Relaxed structures: GeBi2Te4

In GeBi2Te4, one Te atom in 16 (3-fold site) was replaced by Br or Sb. All runs used one cell of 28 atoms, in which the atoms and the lattice relaxed.

Br substituting for Te (3-fold site) in GeBi2Te4 (R-3m), 1 in 16, relaxed in r2SCAN+rVV10 (VASP):
{"group": "R3m", "cell": {"a": 8.729, "c": 41.459}, "sites": [["Bi", "3a", 0, 0, 0.0764], ["Bi", "3a", 0, 0, 0.9226], ["Bi", "9b", 0.168, 0.336, 0.2562], ["Bi", "9b", 0.1707, 0.3415, 0.4122], ["Br", "3a", 0, 0, 0.3708], ["Ge", "3a", 0, 0, 0.499], ["Ge", "9b", 0.1709, 0.3419, 0.8346], ["Te", "3a", 0, 0, 0.2056], ["Te", "3a", 0, 0, 0.6313], ["Te", "3a", 0, 0, 0.7905], ["Te", "9b", 0.0007, 0.5003, 0.7934], ["Te", "9b", 0.0027, 0.5014, 0.369], ["Te", "9b", 0.1672, 0.3345, 0.5385], ["Te", "9b", 0.1673, 0.3346, 0.9639]]}

Br substituting for Te (3-fold site) in GeBi2Te4 (R-3m), 1 in 16, relaxed in rev-vdW-DF2 (VASP):
{"group": "R3m", "cell": {"a": 8.776, "c": 40.944}, "sites": [["Bi", "3a", 0, 0, 0.424], ["Bi", "3a", 0, 0, 0.5752], ["Bi", "9b", 0.168, 0.3359, 0.7578], ["Bi", "9b", 0.1705, 0.341, 0.9107], ["Br", "3a", 0, 0, 0.869], ["Ge", "3a", 0, 0, 0.9992], ["Ge", "9b", 0.1706, 0.3412, 0.3346], ["Te", "3a", 0, 0, 0.1338], ["Te", "3a", 0, 0, 0.2897], ["Te", "3a", 0, 0, 0.7063], ["Te", "9b", 0.0005, 0.5002, 0.2924], ["Te", "9b", 0.0018, 0.5009, 0.8665], ["Te", "9b", 0.1668, 0.3337, 0.4664], ["Te", "9b", 0.167, 0.3341, 0.0392]]}

Sb substituting for Te (3-fold site) in GeBi2Te4 (R-3m), 1 in 16, relaxed in r2SCAN+rVV10 (VASP):
{"group": "R3m", "cell": {"a": 8.638, "c": 41.691}, "sites": [["Bi", "3a", 0, 0, 0.426], ["Bi", "3a", 0, 0, 0.5786], ["Bi", "9b", 0.0009, 0.5005, 0.4229], ["Bi", "9b", 0.0095, 0.5047, 0.5736], ["Ge", "3a", 0, 0, 0.0033], ["Ge", "9b", 0.0032, 0.5016, 0.9982], ["Sb", "3a", 0, 0, 0.8643], ["Te", "3a", 0, 0, 0.1322], ["Te", "3a", 0, 0, 0.2954], ["Te", "3a", 0, 0, 0.7076], ["Te", "9b", 0.1669, 0.3338, 0.0408], ["Te", "9b", 0.167, 0.3339, 0.6276], ["Te", "9b", 0.1681, 0.3363, 0.2011], ["Te", "9b", 0.1684, 0.3368, 0.4666]]}
